Relaxed structures: Zr2CuS4

In Zr2CuS4, one Cu atom in 4 was replaced by Zn, Cd or Au. All runs used one cell of 28 atoms, in which the atoms and the lattice relaxed.

Zr2CuS4 (I41/amd), relaxed in r2SCAN (VASP):
{"group": "I4_1/amd", "origin": 2, "cell": {"a": 7.352, "c": 10.415}, "sites": [["Cu", "4b", 0, 0.25, 0.375], ["S", "16h", 0, 0.0027, 0.7518], ["Zr", "8c", 0, 0, 0]]}

Zr2CuS4 (I41/amd), relaxed in PBEsol (VASP):
{"group": "I4_1/amd", "origin": 2, "cell": {"a": 7.273, "c": 10.309}, "sites": [["Cu", "4b", 0, 0.25, 0.375], ["S", "16h", 0, 0.0013, 0.7512], ["Zr", "8c", 0, 0, 0]]}

Zr2CuS4 (I41/amd), relaxed in optPBE-vdW (VASP):
{"group": "I4_1/amd", "origin": 2, "cell": {"a": 7.408, "c": 10.501}, "sites": [["Cu", "4b", 0, 0.25, 0.375], ["S", "16h", 0, 0.0038, 0.7525], ["Zr", "8c", 0, 0, 0]]}

Zn substituting for Cu in Zr2CuS4 (I41/amd), 1 in 4, relaxed in r2SCAN (VASP):
{"group": "P-4m2", "cell": {"a": 7.374, "c": 10.415}, "sites": [["Cu", "1b", 0.5, 0.5, 0], ["Cu", "2g", 0, 0.5, 0.7548], ["S", "4j", 0, 0.2447, 0.8775], ["S", "4j", 0, 0.2581, 0.3735], ["S", "4k", 0.2471, 0.5, 0.1283], ["S", "4k", 0.2481, 0.5, 0.6274], ["Zn", "1d", 0, 0, 0.5], ["Zr", "4j", 0, 0.2529, 0.1248], ["Zr", "4k", 0.2628, 0.5, 0.3812]]}

Zn substituting for Cu in Zr2CuS4 (I41/amd), 1 in 4, relaxed in PBEsol (VASP):
{"group": "P-4m2", "cell": {"a": 7.295, "c": 10.319}, "sites": [["Cu", "1b", 0.5, 0.5, 0], ["Cu", "2g", 0, 0.5, 0.7523], ["S", "4j", 0, 0.2471, 0.8755], ["S", "4j", 0, 0.2567, 0.3727], ["S", "4k", 0.2481, 0.5, 0.6254], ["S", "4k", 0.2489, 0.5, 0.1269], ["Zn", "1d", 0, 0, 0.5], ["Zr", "4j", 0, 0.2511, 0.1228], ["Zr", "4k", 0.2589, 0.5, 0.3775]]}

Zn substituting for Cu in Zr2CuS4 (I41/amd), 1 in 4, relaxed in optPBE-vdW (VASP):
{"group": "P-4m2", "cell": {"a": 7.433, "c": 10.504}, "sites": [["Cu", "1b", 0.5, 0.5, 0], ["Cu", "2g", 0, 0.5, 0.7545], ["S", "4j", 0, 0.2439, 0.8777], ["S", "4j", 0, 0.2589, 0.3724], ["S", "4k", 0.246, 0.5, 0.1287], ["S", "4k", 0.2498, 0.5, 0.6257], ["Zn", "1d", 0, 0, 0.5], ["Zr", "4j", 0, 0.2525, 0.1241], ["Zr", "4k", 0.2612, 0.5, 0.3797]]}

Cd substituting for Cu in Zr2CuS4 (I41/amd), 1 in 4, relaxed in r2SCAN (VASP):
{"group": "P-4m2", "cell": {"a": 7.433, "c": 10.476}, "sites": [["Cd", "1d", 0, 0, 0.5], ["Cu", "1b", 0.5, 0.5, 0], ["Cu", "2g", 0, 0.5, 0.754], ["S", "4j", 0, 0.2422, 0.8753], ["S", "4j", 0, 0.2721, 0.3653], ["S", "4k", 0.2457, 0.5, 0.6252], ["S", "4k", 0.2466, 0.5, 0.1263], ["Zr", "4j", 0, 0.2545, 0.1204], ["Zr", "4k", 0.2687, 0.5, 0.3796]]}

Cd substituting for Cu in Zr2CuS4 (I41/amd), 1 in 4, relaxed in PBEsol (VASP):
{"group": "P-4m2", "cell": {"a": 7.351, "c": 10.377}, "sites": [["Cd", "1d", 0, 0, 0.5], ["Cu", "1b", 0.5, 0.5, 0], ["Cu", "2g", 0, 0.5, 0.752], ["S", "4j", 0, 0.2444, 0.873], ["S", "4j", 0, 0.2705, 0.3646], ["S", "4k", 0.2451, 0.5, 0.6228], ["S", "4k", 0.248, 0.5, 0.1248], ["Zr", "4j", 0, 0.2526, 0.1187], ["Zr", "4k", 0.266, 0.5, 0.376]]}

Cd substituting for Cu in Zr2CuS4 (I41/amd), 1 in 4, relaxed in optPBE-vdW (VASP):
{"group": "P-4m2", "cell": {"a": 7.489, "c": 10.561}, "sites": [["Cd", "1d", 0, 0, 0.5], ["Cu", "1b", 0.5, 0.5, 0], ["Cu", "2g", 0, 0.5, 0.7539], ["S", "4j", 0, 0.2412, 0.8754], ["S", "4j", 0, 0.2724, 0.3646], ["S", "4k", 0.2457, 0.5, 0.1268], ["S", "4k", 0.2472, 0.5, 0.6233], ["Zr", "4j", 0, 0.2542, 0.1197], ["Zr", "4k", 0.2673, 0.5, 0.3781]]}

Au substituting for Cu in Zr2CuS4 (I41/amd), 1 in 4, relaxed in r2SCAN (VASP):
{"group": "P-4m2", "cell": {"a": 7.397, "c": 10.494}, "sites": [["Au", "1d", 0, 0, 0.5], ["Cu", "1b", 0.5, 0.5, 0], ["Cu", "2g", 0, 0.5, 0.747], ["S", "4j", 0, 0.2462, 0.8744], ["S", "4j", 0, 0.2636, 0.3643], ["S", "4k", 0.2469, 0.5, 0.1244], ["S", "4k", 0.2522, 0.5, 0.62], ["Zr", "4j", 0, 0.25, 0.12], ["Zr", "4k", 0.2525, 0.5, 0.3707]]}

Au substituting for Cu in Zr2CuS4 (I41/amd), 1 in 4, relaxed in PBEsol (VASP):
{"group": "P-4m2", "cell": {"a": 7.317, "c": 10.386}, "sites": [["Au", "1d", 0, 0, 0.5], ["Cu", "1b", 0.5, 0.5, 0], ["Cu", "2g", 0, 0.5, 0.7469], ["S", "4j", 0, 0.2478, 0.8733], ["S", "4j", 0, 0.2621, 0.3647], ["S", "4k", 0.2481, 0.5, 0.1235], ["S", "4k", 0.2505, 0.5, 0.6202], ["Zr", "4j", 0, 0.2497, 0.1195], ["Zr", "4k", 0.2527, 0.5, 0.3704]]}

Au substituting for Cu in Zr2CuS4 (I41/amd), 1 in 4, relaxed in optPBE-vdW (VASP):
{"group": "P-4m2", "cell": {"a": 7.454, "c": 10.58}, "sites": [["Au", "1d", 0, 0, 0.5], ["Cu", "1b", 0.5, 0.5, 0], ["Cu", "2g", 0, 0.5, 0.7471], ["S", "4j", 0, 0.245, 0.875], ["S", "4j", 0, 0.2648, 0.3636], ["S", "4k", 0.2458, 0.5, 0.1249], ["S", "4k", 0.2532, 0.5, 0.6193], ["Zr", "4j", 0, 0.25, 0.1199], ["Zr", "4k", 0.2528, 0.5, 0.3707]]}
